Crystal record: ZrGeSi2O8 (C2/m)

This crystal was derived from SnGeSi2O8 (C2/m; itself made from SiO2 by substitution) by replacing Sn by Zr.

We optimised the atoms and lattice with plane-wave PBEsol in VASP, keeping the symmetry. We then ran G0W0@PBE (VASP) on the result. For comparison we relaxed it with the machine-learned potential SevenNet-0.

Computing times, on virtual CPUs of a shared server
Method | k-points | One run
PBEsol (VASP) | 5×5×6 | not given
r2SCAN (VASP) | 5×5×6 | not given
HSE06@PBE (GPAW) | 3×3×3 | 2.7 min on 2 CPUs
G0W0@PBE (VASP) | 2×2×3 | not given
SevenNet-0 | n/a | under 1 s on 1 CPU
One run is the wall time to compute the 12-atom cell from scratch, at fixed geometry with those k-points, plus any analysis of its bands, orbitals and charges, which differs between methods.

The G0W0@PBE gap is rough, as its k-mesh is coarse.

Property | Method and value
Band gap (eV) | PBEsol gives 2.96, G0W0@PBE gives 5.03
Formation energy (eV/atom) | PBEsol gives −2.595, SevenNet-0 gives −2.441
Volume per atom (Å³) | PBEsol gives 9.43, SevenNet-0 gives 9.64
Mean static permittivity | PBEsol gives 30.7
Bulk modulus (GPa) | PBEsol gives 253, SevenNet-0 gives 229
Harmonic-mean electron mass (m_e) | PBEsol gives 0.831

In PBEsol the gap is direct; the valence edge is mainly O p; the conduction edge is mainly Zr d. r2SCAN in the program VASP disagrees on the harmonic-mean electron mass, giving 1.098 m_e.

At 0 K, PBEsol finds no imaginary vibration at the zone centre.

The crystal is monoclinic (C2/m). Its primitive cell in POSCAR format:
ZrGeSi2O8
1.0
4.3947 -2.9048 -0.0637
4.3947 2.9048 -0.0637
-0.0637 0 4.431
O Si Ge Zr
8 2 1 1
Direct
0.1257 0.6625 0.2855
0.8401 0.8401 0.7943
0.3375 0.8743 0.7145
0.1599 0.1599 0.2057
0.6625 0.1257 0.2855
0.3423 0.3423 0.8439
0.8743 0.3375 0.7145
0.6577 0.6577 0.1561
0.5 0 0
0 0.5 0
0 0 0.5
0.5 0.5 0.5